Relaxed structures: Mg6RhAg

One point defect at a time was put into Mg6RhAg: Rh-on-Mg antisite (13-fold site); Rh vacancy; Ag vacancy. The perfect cell has 72 atoms. Its lattice was held, and the atoms relaxed.

Mg6RhAg (I4/mmm), relaxed in r2SCAN+D3(BJ):
{"group": "I4/mmm", "cell": {"a": 4.575, "c": 14.241}, "sites": [["Ag", "2b", 0, 0, 0.5], ["Mg", "4e", 0, 0, 0.2432], ["Mg", "8g", 0, 0.5, 0.1055], ["Rh", "2a", 0, 0, 0]]}

A neutral Rh-on-Mg antisite (13-fold site) in Mg6RhAg (I4/mmm), 72-atom cell, relaxed in r2SCAN:
{"group": "Imm2", "cell": {"a": 13.777, "b": 13.777, "c": 14.541}, "sites": [["Ag", "2a", 0, 0, 0.5042], ["Ag", "4c", 0.1656, 0.5, 0.0001], ["Ag", "4d", 0, 0.3423, 0.4907], ["Ag", "8e", 0.1671, 0.1666, 0.0014], ["Mg", "2a", 0, 0, 0.2405], ["Mg", "2a", 0, 0, 0.7527], ["Mg", "2b", 0, 0.5, 0.1059], ["Mg", "2b", 0, 0.5, 0.5996], ["Mg", "2b", 0, 0.5, 0.8957], ["Mg", "4c", 0.1611, 0.5, 0.2625], ["Mg", "4c", 0.1648, 0, 0.8968], ["Mg", "4c", 0.1657, 0.5, 0.7427], ["Mg", "4c", 0.1664, 0, 0.396], ["Mg", "4c", 0.1682, 0, 0.1055], ["Mg", "4c", 0.169, 0, 0.6044], ["Mg", "4d", 0, 0.1653, 0.8974], ["Mg", "4d", 0, 0.166, 0.3965], ["Mg", "4d", 0, 0.1709, 0.1073], ["Mg", "4d", 0, 0.1724, 0.6014], ["Mg", "4d", 0, 0.333, 0.7587], ["Mg", "4d", 0, 0.3425, 0.2536], ["Mg", "8e", 0.1645, 0.3338, 0.6036], ["Mg", "8e", 0.166, 0.3336, 0.1052], ["Mg", "8e", 0.166, 0.3372, 0.3951], ["Mg", "8e", 0.1664, 0.1662, 0.7426], ["Mg", "8e", 0.1666, 0.1678, 0.2583], ["Mg", "8e", 0.167, 0.3327, 0.896], ["Rh", "2a", 0, 0, 0.0052], ["Rh", "2b", 0, 0.5, 0.3645], ["Rh", "4c", 0.1663, 0.5, 0.501], ["Rh", "4d", 0, 0.3343, 0.9989], ["Rh", "8e", 0.1671, 0.1677, 0.4992]]}

A neutral Rh-on-Mg antisite (13-fold site) in Mg6RhAg (I4/mmm), 72-atom cell, relaxed in PBEsol:
{"group": "Imm2", "cell": {"a": 13.68, "b": 13.68, "c": 14.636}, "sites": [["Ag", "2a", 0, 0, 0.5043], ["Ag", "4c", 0.1657, 0.5, 0.9995], ["Ag", "4d", 0, 0.3429, 0.4913], ["Ag", "8e", 0.1673, 0.1667, 0.0014], ["Mg", "2a", 0, 0, 0.2405], ["Mg", "2a", 0, 0, 0.752], ["Mg", "2b", 0, 0.5, 0.1045], ["Mg", "2b", 0, 0.5, 0.6007], ["Mg", "2b", 0, 0.5, 0.8953], ["Mg", "4c", 0.1609, 0.5, 0.2625], ["Mg", "4c", 0.1648, 0, 0.8972], ["Mg", "4c", 0.166, 0, 0.3962], ["Mg", "4c", 0.1661, 0.5, 0.7434], ["Mg", "4c", 0.1686, 0, 0.105], ["Mg", "4c", 0.1692, 0, 0.604], ["Mg", "4d", 0, 0.1649, 0.8978], ["Mg", "4d", 0, 0.1662, 0.3971], ["Mg", "4d", 0, 0.1709, 0.1068], ["Mg", "4d", 0, 0.1726, 0.6009], ["Mg", "4d", 0, 0.3326, 0.7585], ["Mg", "4d", 0, 0.3427, 0.2545], ["Mg", "8e", 0.1645, 0.3339, 0.6034], ["Mg", "8e", 0.1657, 0.3374, 0.3955], ["Mg", "8e", 0.1658, 0.3339, 0.1048], ["Mg", "8e", 0.1663, 0.168, 0.2578], ["Mg", "8e", 0.1666, 0.1659, 0.7429], ["Mg", "8e", 0.1672, 0.3325, 0.896], ["Rh", "2a", 0, 0, 0.0056], ["Rh", "2b", 0, 0.5, 0.3669], ["Rh", "4c", 0.1653, 0.5, 0.5005], ["Rh", "4d", 0, 0.3342, 0.9983], ["Rh", "8e", 0.1673, 0.1677, 0.4992]]}

A neutral Rh-on-Mg antisite (13-fold site) in Mg6RhAg (I4/mmm), 72-atom cell, relaxed in r2SCAN+D3(BJ):
{"group": "Imm2", "cell": {"a": 13.725, "b": 13.725, "c": 14.241}, "sites": [["Ag", "2a", 0, 0, 0.5045], ["Ag", "4c", 0.1656, 0.5, 0.0008], ["Ag", "4d", 0, 0.3406, 0.4907], ["Ag", "8e", 0.167, 0.1666, 0.0014], ["Mg", "2a", 0, 0, 0.24], ["Mg", "2a", 0, 0, 0.7526], ["Mg", "2b", 0, 0.5, 0.1081], ["Mg", "2b", 0, 0.5, 0.5991], ["Mg", "2b", 0, 0.5, 0.8953], ["Mg", "4c", 0.1617, 0.5, 0.2624], ["Mg", "4c", 0.1646, 0, 0.8953], ["Mg", "4c", 0.1652, 0.5, 0.7427], ["Mg", "4c", 0.1665, 0, 0.3948], ["Mg", "4c", 0.1685, 0, 0.1065], ["Mg", "4c", 0.169, 0, 0.6059], ["Mg", "4d", 0, 0.1653, 0.3948], ["Mg", "4d", 0, 0.1656, 0.8962], ["Mg", "4d", 0, 0.1709, 0.1086], ["Mg", "4d", 0, 0.1721, 0.6028], ["Mg", "4d", 0, 0.3336, 0.7584], ["Mg", "4d", 0, 0.3416, 0.253], ["Mg", "8e", 0.1645, 0.334, 0.6046], ["Mg", "8e", 0.1661, 0.1665, 0.7426], ["Mg", "8e", 0.1662, 0.3334, 0.1067], ["Mg", "8e", 0.1664, 0.3364, 0.3937], ["Mg", "8e", 0.1668, 0.333, 0.8951], ["Mg", "8e", 0.167, 0.1674, 0.2581], ["Rh", "2a", 0, 0, 0.0053], ["Rh", "2b", 0, 0.5, 0.3644], ["Rh", "4c", 0.1661, 0.5, 0.4997], ["Rh", "4d", 0, 0.3345, 0.9997], ["Rh", "8e", 0.167, 0.1675, 0.4993]]}

A neutral Rh vacancy in Mg6RhAg (I4/mmm), 72-atom cell, relaxed in r2SCAN:
{"group": "I4/mmm", "cell": {"a": 13.777, "c": 14.541}, "sites": [["Ag", "2b", 0, 0, 0.5], ["Ag", "8h", 0.1685, 0.1685, 0], ["Ag", "8j", 0, 0.3346, 0.5], ["Mg", "4e", 0, 0, 0.2494], ["Mg", "8g", 0, 0.5, 0.1038], ["Mg", "16m", 0.1664, 0.1664, 0.2561], ["Mg", "16n", 0, 0.1675, 0.3963], ["Mg", "16n", 0, 0.1678, 0.1061], ["Mg", "16n", 0, 0.3345, 0.2441], ["Mg", "32o", 0.1663, 0.3332, 0.3955], ["Rh", "8h", 0.1664, 0.1664, 0.5], ["Rh", "8i", 0, 0.3306, 0]]}

A neutral Rh vacancy in Mg6RhAg (I4/mmm), 72-atom cell, relaxed in PBEsol:
{"group": "I4/mmm", "cell": {"a": 13.68, "c": 14.636}, "sites": [["Ag", "2b", 0, 0, 0.5], ["Ag", "8h", 0.1692, 0.1692, 0], ["Ag", "8j", 0, 0.3344, 0.5], ["Mg", "4e", 0, 0, 0.2488], ["Mg", "8g", 0, 0.5, 0.1036], ["Mg", "16m", 0.1663, 0.1663, 0.2555], ["Mg", "16n", 0, 0.1671, 0.1052], ["Mg", "16n", 0, 0.1673, 0.3964], ["Mg", "16n", 0, 0.3342, 0.2442], ["Mg", "32o", 0.166, 0.3332, 0.3956], ["Rh", "8h", 0.1664, 0.1664, 0.5], ["Rh", "8i", 0, 0.3306, 0]]}

A neutral Rh vacancy in Mg6RhAg (I4/mmm), 72-atom cell, relaxed in r2SCAN+D3(BJ):
{"group": "I4/mmm", "cell": {"a": 13.725, "c": 14.241}, "sites": [["Ag", "2b", 0, 0, 0.5], ["Ag", "8h", 0.1685, 0.1685, 0], ["Ag", "8j", 0, 0.3347, 0.5], ["Mg", "4e", 0, 0, 0.2504], ["Mg", "8g", 0, 0.5, 0.1052], ["Mg", "16m", 0.1663, 0.1663, 0.2562], ["Mg", "16n", 0, 0.1669, 0.107], ["Mg", "16n", 0, 0.1677, 0.3953], ["Mg", "16n", 0, 0.3342, 0.2438], ["Mg", "32o", 0.1663, 0.3333, 0.3943], ["Rh", "8h", 0.1665, 0.1665, 0.5], ["Rh", "8i", 0, 0.3306, 0]]}

A neutral Ag vacancy in Mg6RhAg (I4/mmm), 72-atom cell, relaxed in r2SCAN:
{"group": "I4/mmm", "cell": {"a": 13.777, "c": 14.541}, "sites": [["Ag", "8h", 0.1663, 0.1663, 0.5], ["Ag", "8i", 0, 0.3308, 0], ["Mg", "4e", 0, 0, 0.2588], ["Mg", "8g", 0, 0.5, 0.1042], ["Mg", "16m", 0.1656, 0.1656, 0.2404], ["Mg", "16n", 0, 0.1592, 0.0991], ["Mg", "16n", 0, 0.1671, 0.3956], ["Mg", "16n", 0, 0.3326, 0.2552], ["Mg", "32o", 0.1655, 0.333, 0.395], ["Rh", "2b", 0, 0, 0.5], ["Rh", "8h", 0.17, 0.17, 0], ["Rh", "8j", 0, 0.3338, 0.5]]}

A neutral Ag vacancy in Mg6RhAg (I4/mmm), 72-atom cell, relaxed in PBEsol:
{"group": "I4/mmm", "cell": {"a": 13.68, "c": 14.636}, "sites": [["Ag", "8h", 0.1664, 0.1664, 0.5], ["Ag", "8i", 0, 0.3309, 0], ["Mg", "4e", 0, 0, 0.2577], ["Mg", "8g", 0, 0.5, 0.1039], ["Mg", "16m", 0.1656, 0.1656, 0.2405], ["Mg", "16n", 0, 0.1589, 0.0984], ["Mg", "16n", 0, 0.167, 0.3957], ["Mg", "16n", 0, 0.3325, 0.2547], ["Mg", "32o", 0.1653, 0.3331, 0.3951], ["Rh", "2b", 0, 0, 0.5], ["Rh", "8h", 0.1706, 0.1706, 0], ["Rh", "8j", 0, 0.3337, 0.5]]}

A neutral Ag vacancy in Mg6RhAg (I4/mmm), 72-atom cell, relaxed in r2SCAN+D3(BJ):
{"group": "I4/mmm", "cell": {"a": 13.725, "c": 14.241}, "sites": [["Ag", "8h", 0.1664, 0.1664, 0.5], ["Ag", "8i", 0, 0.3306, 0], ["Mg", "4e", 0, 0, 0.2597], ["Mg", "8g", 0, 0.5, 0.1054], ["Mg", "16m", 0.1656, 0.1656, 0.2404], ["Mg", "16n", 0, 0.1587, 0.1003], ["Mg", "16n", 0, 0.1673, 0.3945], ["Mg", "16n", 0, 0.3325, 0.2551], ["Mg", "32o", 0.1655, 0.333, 0.3938], ["Rh", "2b", 0, 0, 0.5], ["Rh", "8h", 0.1699, 0.1699, 0], ["Rh", "8j", 0, 0.3339, 0.5]]}
